PdAu2Sn (Fm-3m)

This crystal was modelled from PdNi2Sn (Fm-3m; itself made from Ni2CuSn by substitution) by replacing Ni by Au.

Structure relaxed by PBEsol in the program GPAW. Also run on that structure: SCAN (VASP). Relaxed separately: the machine-learned potential PET-OMat-S and RPBE (VASP).

Computing times, on virtual CPUs of a shared server
Method | k-points | One run
PBEsol (GPAW) | 11×11×11 | 81 s on 2 CPUs
RPBE (VASP) | 11×11×11 | not given
SCAN (VASP) | 11×11×11 | not given
PET-OMat-S | n/a | under 1 s on 1 CPU
One run is the wall time to compute the 4-atom cell from scratch, at fixed geometry with those k-points, plus any analysis of its bands, orbitals and charges, which differs between methods.

A machine-learned potential finds that this structure, once disturbed, distorts and gains at least 75 meV per atom. The density of states is a broadened average over interpolated bands, and can be 20% or more from the value at the Fermi level itself. The Fermi velocity is from interpolated bands, which at times puts it 10 to 20% too low.

The crystal is cubic (Fm-3m). Its primitive cell in POSCAR format:
PdAu2Sn
1.0
0 3.2783 3.2783
3.2783 0 3.2783
3.2783 3.2783 0
Au Pd Sn
2 1 1
Direct
0.25 0.25 0.25
0.75 0.75 0.75
0 0 0
0.5 0.5 0.5

Formation energy (eV/atom): PBEsol gives −0.160, PET-OMat-S gives −0.162, RPBE gives −0.125
Volume per atom (Å³): PBEsol gives 17.62, PET-OMat-S gives 18.68, RPBE gives 19.25
Density of states at E_F (states/eV per atom): PBEsol gives 0.46, SCAN gives 0.41, RPBE gives 0.54
Mean Fermi velocity (10⁵ m/s): PBEsol gives 7.7, SCAN gives 8.7, RPBE gives 6.2

It has no band gap in PBEsol.

At 0 K, PET-OMat-S finds it unstable against strain.